Relaxed structures: BAs

In BAs, every As atom was replaced by N, P or Sb. Each began in the structure of BAs, and the atoms and the lattice relaxed within its symmetry.

BAs (F-43m), relaxed in r2SCAN+D3(BJ) (GPAW):
{"group": "F-43m", "cell": {"a": 4.766}, "sites": [["As", "4a", 0, 0, 0], ["B", "4c", 0.25, 0.25, 0.25]]}

BSb (F-43m), relaxed in r2SCAN+D3(BJ) (GPAW):
{"group": "F-43m", "cell": {"a": 5.215}, "sites": [["B", "4c", 0.25, 0.25, 0.25], ["Sb", "4a", 0, 0, 0]]}

BSb (F-43m), relaxed in PBE (CP2K):
{"group": "F-43m", "cell": {"a": 5.299}, "sites": [["B", "4c", 0.25, 0.25, 0.25], ["Sb", "4a", 0, 0, 0]]}

BP (F-43m), held on the lattice of BAs, relaxed in PBEsol (VASP):
{"group": "F-43m", "cell": {"a": 4.778}, "sites": [["B", "4c", 0.25, 0.25, 0.25], ["P", "4a", 0, 0, 0]]}

BP (F-43m), held on the lattice of BAs, relaxed in r2SCAN+D3(BJ) (GPAW):
{"group": "F-43m", "cell": {"a": 4.766}, "sites": [["B", "4c", 0.25, 0.25, 0.25], ["P", "4a", 0, 0, 0]]}
